Relaxed structures: Cd5Zn2Se3Te4

In Cd5Zn2Se3Te4, one Cd atom in 10 (site 5 of 5) was replaced by Li, Mg or Al. All runs used one cell of 28 atoms, in which the atoms and the lattice relaxed.

Cd5Zn2Se3Te4 (P1), relaxed in r2SCAN:
28
Lattice="-0.0001 -8.8131 0.0012 -9.6124 -2.2033 -0.0101 4.0365 4.408 -10.061" pbc="T T T"
Cd -5.34 -2.202 -9.975
Cd -5.34 2.204 -9.976
Te 2.562 -2.202 -9.622
Te 2.562 2.204 -9.623
Zn -2.039 -4.405 -8.57
Zn -2.039 0.001 -8.571
Se -3.288 -6.609 -8.272
Se -3.288 -2.202 -8.273
Zn 1.455 -2.202 -7.236
Zn 1.455 2.204 -7.236
Te -0.007 -4.406 -6.875
Te -0.007 0.001 -6.875
Cd -4.446 -6.609 -5.865
Cd -4.446 -2.202 -5.865
Te -6.163 -4.406 -5.509
Te -6.163 0.001 -5.509
Cd -1.084 -4.406 -4.242
Cd -1.084 0 -4.242
Se -2.565 -6.61 -3.966
Se -2.565 -2.203 -3.966
Cd -7.265 -8.813 -2.915
Cd -7.265 -4.406 -2.916
Se 0.911 -4.406 -2.49
Se 0.911 0.001 -2.49
Cd -3.534 -6.609 -1.495
Cd -3.533 -2.203 -1.496
Te -5.201 -8.813 -1
Te -5.201 -4.406 -1.001

Cd5Zn2Se3Te4 (P1), relaxed in HISS:
28
Lattice="-0.0009 -8.7785 -0.0002 -9.5898 -2.1956 -0.0088 4.0291 4.3894 -10.0223" pbc="T T T"
Cd -5.337 -2.196 -9.947
Cd -5.337 2.193 -9.947
Te 2.556 -2.195 -9.593
Te 2.556 2.195 -9.593
Zn -2.042 -4.39 -8.539
Zn -2.042 0 -8.539
Se -3.301 -6.584 -8.242
Se -3.3 -2.195 -8.242
Zn 1.455 -2.195 -7.205
Zn 1.456 2.195 -7.205
Te -0.011 -4.389 -6.845
Te -0.01 0 -6.845
Cd -4.433 -6.584 -5.833
Cd -4.433 -2.195 -5.833
Te -6.139 -4.39 -5.481
Te -6.139 0 -5.481
Cd -1.076 -4.39 -4.221
Cd -1.076 -0.001 -4.221
Se -2.552 -6.585 -3.95
Se -2.552 -2.195 -3.949
Cd -7.241 -8.78 -2.901
Cd -7.241 -4.39 -2.901
Se 0.917 -4.389 -2.484
Se 0.917 0 -2.484
Cd -3.526 -6.585 -1.492
Cd -3.525 -2.195 -1.492
Te -5.182 -8.779 -1.001
Te -5.181 -4.39 -1.001

Cd5Zn2Se3Te4 (P1), relaxed in HSE06:
28
Lattice="-0.0005 -8.8331 -0.0001 -9.6458 -2.2089 -0.0075 4.0538 4.4167 -10.0791" pbc="T T T"
Cd -5.37 -2.209 -10.003
Cd -5.37 2.207 -10.003
Te 2.571 -2.208 -9.648
Te 2.571 2.208 -9.648
Zn -2.053 -4.417 -8.587
Zn -2.053 0 -8.587
Se -3.321 -6.625 -8.288
Se -3.32 -2.209 -8.288
Zn 1.466 -2.208 -7.246
Zn 1.466 2.208 -7.246
Te -0.009 -4.417 -6.883
Te -0.009 0 -6.883
Cd -4.459 -6.625 -5.866
Cd -4.459 -2.208 -5.866
Te -6.173 -4.417 -5.51
Te -6.173 0 -5.51
Cd -1.081 -4.417 -4.244
Cd -1.081 -0.001 -4.244
Se -2.565 -6.625 -3.971
Se -2.565 -2.209 -3.971
Cd -7.282 -8.834 -2.916
Cd -7.282 -4.417 -2.916
Se 0.925 -4.416 -2.498
Se 0.925 0 -2.498
Cd -3.547 -6.625 -1.501
Cd -3.547 -2.208 -1.501
Te -5.21 -8.833 -1.007
Te -5.21 -4.417 -1.007

Li substituting for Cd (site 5 of 5) in Cd5Zn2Se3Te4 (P1), 1 in 10, relaxed in r2SCAN:
28
Lattice="0.0002 -8.6115 0.0014 -9.7038 -2.1527 0.0354 4.1223 4.3073 -10.0545" pbc="T T T"
Cd -5.307 -2.144 -10.011
Cd -5.298 2.147 -10.007
Te 2.615 -2.155 -9.597
Te 2.608 2.158 -9.6
Zn -1.972 -4.304 -8.579
Zn -2.01 0.001 -8.543
Se -3.288 -6.457 -8.243
Se -3.292 -2.153 -8.249
Zn 1.515 -2.154 -7.203
Zn 1.564 2.157 -7.181
Te 0.017 -4.311 -6.836
Te 0.02 0.007 -6.84
Cd -4.461 -2.099 -5.858
Cd -4.455 -6.51 -5.85
Te -6.196 -4.305 -5.443
Te -6.238 0.002 -5.356
Cd -1.041 -4.297 -4.171
Cd -1.032 -0.007 -4.175
Se -2.585 -6.461 -3.941
Se -2.594 -2.149 -3.943
Li -7.399 -8.61 -2.863
Cd -7.374 -4.306 -2.855
Se 0.982 -4.37 -2.51
Se 0.986 0.065 -2.507
Cd -3.556 -6.52 -1.476
Cd -3.563 -2.09 -1.475
Te -5.359 -8.609 -1.037
Te -5.242 -4.307 -0.978

Li substituting for Cd (site 5 of 5) in Cd5Zn2Se3Te4 (P1), 1 in 10, relaxed in PBEsol:
28
Lattice="0.0003 -8.5612 0.0021 -9.5868 -2.1401 0.0264 4.0635 4.283 -9.957" pbc="T T T"
Cd -5.264 -2.128 -9.92
Cd -5.251 2.133 -9.916
Te 2.575 -2.143 -9.508
Te 2.565 2.148 -9.511
Zn -1.957 -4.278 -8.505
Zn -1.996 0.001 -8.465
Se -3.258 -6.418 -8.17
Se -3.264 -2.14 -8.177
Zn 1.491 -2.142 -7.131
Zn 1.543 2.146 -7.107
Te 0.011 -4.286 -6.769
Te 0.017 0.009 -6.772
Cd -4.411 -6.47 -5.796
Cd -4.421 -2.087 -5.807
Te -6.119 -4.281 -5.394
Te -6.162 0.004 -5.298
Cd -1.032 -4.269 -4.134
Cd -1.022 -0.01 -4.138
Se -2.551 -6.424 -3.909
Se -2.567 -2.136 -3.911
Li -7.316 -8.56 -2.848
Cd -7.278 -4.281 -2.832
Se 0.976 -4.344 -2.485
Se 0.981 0.064 -2.483
Cd -3.516 -6.486 -1.466
Cd -3.527 -2.074 -1.465
Te -5.304 -8.557 -1.046
Te -5.171 -4.283 -0.975

Mg substituting for Cd (site 5 of 5) in Cd5Zn2Se3Te4 (P1), 1 in 10, relaxed in r2SCAN:
28
Lattice="-0.0001 -8.7991 0.0011 -9.5975 -2.1999 -0.0105 4.0298 4.4009 -10.0463" pbc="T T T"
Cd -5.332 -2.201 -9.976
Cd -5.324 2.203 -9.974
Te 2.553 -2.202 -9.619
Te 2.564 2.204 -9.612
Zn -2.034 -4.398 -8.567
Zn -2.04 0 -8.556
Se -3.286 -6.601 -8.256
Se -3.29 -2.197 -8.258
Zn 1.453 -2.199 -7.229
Zn 1.474 2.201 -7.215
Te -0.005 -4.401 -6.872
Te -0.003 0.003 -6.87
Cd -4.447 -6.613 -5.853
Cd -4.439 -2.184 -5.848
Te -6.147 -4.397 -5.508
Te -6.17 0 -5.443
Cd -1.075 -4.401 -4.236
Cd -1.069 0.001 -4.235
Se -2.558 -6.601 -3.96
Se -2.549 -2.198 -3.952
Mg -7.313 -8.799 -2.89
Cd -7.244 -4.4 -2.916
Se 0.943 -4.432 -2.501
Se 0.945 0.033 -2.499
Cd -3.543 -6.616 -1.496
Cd -3.537 -2.183 -1.486
Te -5.243 -8.8 -1.029
Te -5.189 -4.399 -0.996

Mg substituting for Cd (site 5 of 5) in Cd5Zn2Se3Te4 (P1), 1 in 10, relaxed in PBEsol:
28
Lattice="0 -8.7297 0.0019 -9.5139 -2.1825 -0.0086 3.9964 4.3671 -9.9593" pbc="T T T"
Cd -5.29 -2.18 -9.884
Cd -5.282 2.185 -9.882
Te 2.533 -2.184 -9.536
Te 2.538 2.188 -9.531
Zn -2.017 -4.362 -8.487
Zn -2.024 0.001 -8.479
Se -3.256 -6.547 -8.185
Se -3.261 -2.18 -8.188
Zn 1.44 -2.181 -7.165
Zn 1.459 2.185 -7.153
Te -0.003 -4.365 -6.804
Te 0 0.004 -6.804
Cd -4.405 -6.558 -5.802
Cd -4.403 -2.169 -5.801
Te -6.09 -4.363 -5.459
Te -6.107 0.001 -5.405
Cd -1.065 -4.363 -4.195
Cd -1.06 -0.001 -4.196
Se -2.532 -6.549 -3.926
Se -2.531 -2.18 -3.922
Mg -7.252 -8.729 -2.864
Cd -7.169 -4.364 -2.889
Se 0.93 -4.38 -2.472
Se 0.933 0.017 -2.472
Cd -3.508 -6.563 -1.485
Cd -3.505 -2.166 -1.478
Te -5.186 -8.729 -1.014
Te -5.135 -4.364 -0.985

Mg substituting for Cd (site 5 of 5) in Cd5Zn2Se3Te4 (P1), 1 in 10, relaxed in HISS:
28
Lattice="-0.0008 -8.7666 -0.0003 -9.574 -2.1925 -0.0086 4.0225 4.3834 -10.01" pbc="T T T"
Cd -5.328 -2.195 -9.947
Cd -5.321 2.192 -9.945
Te 2.548 -2.195 -9.589
Te 2.556 2.195 -9.584
Zn -2.037 -4.383 -8.536
Zn -2.042 -0.001 -8.526
Se -3.297 -6.577 -8.229
Se -3.3 -2.19 -8.23
Zn 1.454 -2.192 -7.199
Zn 1.473 2.192 -7.187
Te -0.008 -4.385 -6.843
Te -0.006 0.002 -6.84
Cd -4.43 -6.587 -5.823
Cd -4.424 -2.18 -5.819
Te -6.123 -4.383 -5.48
Te -6.141 -0.001 -5.424
Cd -1.067 -4.385 -4.216
Cd -1.062 0 -4.215
Se -2.544 -6.577 -3.944
Se -2.537 -2.19 -3.937
Mg -7.287 -8.767 -2.879
Cd -7.219 -4.385 -2.901
Se 0.944 -4.41 -2.493
Se 0.947 0.028 -2.491
Cd -3.532 -6.591 -1.493
Cd -3.528 -2.178 -1.485
Te -5.218 -8.768 -1.027
Te -5.169 -4.383 -0.996

Mg substituting for Cd (site 5 of 5) in Cd5Zn2Se3Te4 (P1), 1 in 10, relaxed in HSE06:
28
Lattice="-0.0005 -8.8183 -0.0002 -9.6284 -2.2051 -0.0077 4.0463 4.4091 -10.0637" pbc="T T T"
Cd -5.36 -2.208 -10.002
Cd -5.352 2.206 -9.999
Te 2.561 -2.208 -9.644
Te 2.572 2.208 -9.637
Zn -2.049 -4.409 -8.582
Zn -2.054 -0.001 -8.57
Se -3.318 -6.616 -8.272
Se -3.321 -2.203 -8.273
Zn 1.463 -2.205 -7.239
Zn 1.484 2.205 -7.225
Te -0.007 -4.412 -6.879
Te -0.004 0.002 -6.876
Cd -4.458 -6.627 -5.852
Cd -4.451 -2.191 -5.847
Te -6.157 -4.408 -5.508
Te -6.178 -0.001 -5.445
Cd -1.07 -4.411 -4.237
Cd -1.065 0.002 -4.236
Se -2.557 -6.616 -3.965
Se -2.548 -2.203 -3.958
Mg -7.326 -8.818 -2.892
Cd -7.257 -4.41 -2.915
Se 0.956 -4.44 -2.507
Se 0.959 0.032 -2.505
Cd -3.556 -6.63 -1.503
Cd -3.549 -2.189 -1.494
Te -5.25 -8.82 -1.036
Te -5.196 -4.409 -1.001

Al substituting for Cd (site 5 of 5) in Cd5Zn2Se3Te4 (P1), 1 in 10, relaxed in r2SCAN:
28
Lattice="-0.0058 -8.8518 -0.002 -9.5952 -2.2193 -0.0021 4.0407 4.4264 -10.0066" pbc="T T T"
Cd -5.309 -6.61 -9.919
Cd -5.331 -2.262 -9.922
Te 2.527 -2.228 -9.612
Te 2.62 2.222 -9.569
Zn -2.134 -4.422 -8.52
Zn -2.078 -0.004 -8.51
Se -3.298 -6.651 -8.195
Se -3.307 -2.201 -8.194
Zn 1.457 -2.208 -7.213
Zn 1.463 2.211 -7.179
Te 0.001 -4.425 -6.915
Te 0.014 0.003 -6.872
Cd -4.474 -6.649 -5.796
Cd -4.402 -2.221 -5.746
Te -6.147 -4.419 -5.478
Te -6.206 -0.018 -5.294
Cd -1.047 -4.466 -4.275
Cd -1.037 0.032 -4.245
Se -2.549 -6.645 -3.956
Se -2.453 -2.213 -3.911
Cd -7.273 -4.433 -2.892
Al -7.29 -8.856 -2.846
Se -8.572 -6.811 -2.519
Se -8.561 -2.051 -2.509
Cd -3.587 -6.633 -1.527
Cd -3.517 -2.227 -1.481
Te -5.294 -8.867 -1.084
Te -5.195 -4.413 -0.985

Al substituting for Cd (site 5 of 5) in Cd5Zn2Se3Te4 (P1), 1 in 10, relaxed in PBEsol:
28
Lattice="-0.0044 -8.784 -0.0015 -9.5099 -2.2009 -0.0024 4.0038 4.3924 -9.9076" pbc="T T T"
Cd -5.268 -6.56 -9.82
Cd -5.294 -2.24 -9.826
Te 2.504 -2.211 -9.525
Te 2.589 2.207 -9.487
Zn -2.126 -4.388 -8.426
Zn -2.075 -0.005 -8.412
Se -3.274 -6.6 -8.112
Se -3.286 -2.184 -8.114
Zn 1.439 -2.192 -7.143
Zn 1.45 2.195 -7.113
Te 0.003 -4.392 -6.843
Te 0.016 0.003 -6.803
Cd -4.434 -6.597 -5.733
Cd -4.369 -2.201 -5.687
Te -6.088 -4.384 -5.43
Te -6.141 -0.016 -5.26
Cd -1.036 -4.429 -4.23
Cd -1.026 0.03 -4.203
Se -2.52 -6.594 -3.917
Se -2.432 -2.195 -3.879
Cd -7.174 -4.396 -2.864
Al -7.224 -8.787 -2.818
Se -8.495 -6.727 -2.492
Se -8.485 -2.064 -2.482
Cd -3.558 -6.585 -1.513
Cd -3.492 -2.205 -1.473
Te -5.233 -8.798 -1.059
Te -5.137 -4.38 -0.963

Al substituting for Cd (site 5 of 5) in Cd5Zn2Se3Te4 (P1), 1 in 10, relaxed in HSE06:
28
Lattice="-0.004 -8.8659 -0.0043 -9.6316 -2.2208 -0.0017 4.0563 4.4299 -10.0366" pbc="T T T"
Cd -5.341 -6.626 -9.963
Cd -5.361 -2.262 -9.967
Te 2.541 -2.234 -9.647
Te 2.624 2.221 -9.607
Zn -2.144 -4.433 -8.549
Zn -2.088 -0.008 -8.536
Se -3.336 -6.665 -8.224
Se -3.344 -2.208 -8.223
Zn 1.463 -2.216 -7.234
Zn 1.47 2.213 -7.201
Te -0.006 -4.435 -6.929
Te 0.009 0 -6.884
Cd -4.484 -6.658 -5.802
Cd -4.421 -2.221 -5.759
Te -6.163 -4.426 -5.492
Te -6.225 -0.015 -5.303
Cd -1.045 -4.469 -4.279
Cd -1.037 0.029 -4.25
Se -2.55 -6.656 -3.967
Se -2.465 -2.216 -3.927
Al -7.313 -8.869 -2.855
Cd -7.267 -4.437 -2.898
Se -8.593 -6.813 -2.53
Se -8.584 -2.061 -2.517
Cd -3.591 -6.649 -1.535
Cd -3.529 -2.224 -1.494
Te -5.313 -8.879 -1.098
Te -5.197 -4.423 -0.988
